Relaxed structures: LaLuP2

In LaLuP2, every P atom was replaced by N, Sb or Bi. Each began in the structure of LaLuP2, and the atoms and the lattice relaxed within its symmetry.

LaLuP2 (P4/mmm), relaxed in r2SCAN-L (VASP):
{"group": "P4/mmm", "cell": {"a": 4.113, "c": 5.795}, "sites": [["La", "1d", 0.5, 0.5, 0.5], ["Lu", "1a", 0, 0, 0], ["P", "1b", 0, 0, 0.5], ["P", "1c", 0.5, 0.5, 0]]}

LaLuN2 (P4/mmm), unstable to distortion according to a learned potential, relaxed in r2SCAN (VASP):
{"group": "P4/mmm", "cell": {"a": 3.579, "c": 5.055}, "sites": [["La", "1d", 0.5, 0.5, 0.5], ["Lu", "1a", 0, 0, 0], ["N", "1b", 0, 0, 0.5], ["N", "1c", 0.5, 0.5, 0]]}

LaLuN2 (P4/mmm), unstable to distortion according to a learned potential, relaxed in r2SCAN-L (VASP):
{"group": "P4/mmm", "cell": {"a": 3.576, "c": 5.049}, "sites": [["La", "1d", 0.5, 0.5, 0.5], ["Lu", "1a", 0, 0, 0], ["N", "1b", 0, 0, 0.5], ["N", "1c", 0.5, 0.5, 0]]}

LaLuSb2 (P4/mmm), relaxed in PBEsol (VASP):
{"group": "P4/mmm", "cell": {"a": 4.421, "c": 6.236}, "sites": [["La", "1d", 0.5, 0.5, 0.5], ["Lu", "1a", 0, 0, 0], ["Sb", "1b", 0, 0, 0.5], ["Sb", "1c", 0.5, 0.5, 0]]}

LaLuBi2 (P4/mmm), relaxed in PBEsol (VASP):
{"group": "P4/mmm", "cell": {"a": 4.503, "c": 6.356}, "sites": [["Bi", "1b", 0, 0, 0.5], ["Bi", "1c", 0.5, 0.5, 0], ["La", "1d", 0.5, 0.5, 0.5], ["Lu", "1a", 0, 0, 0]]}
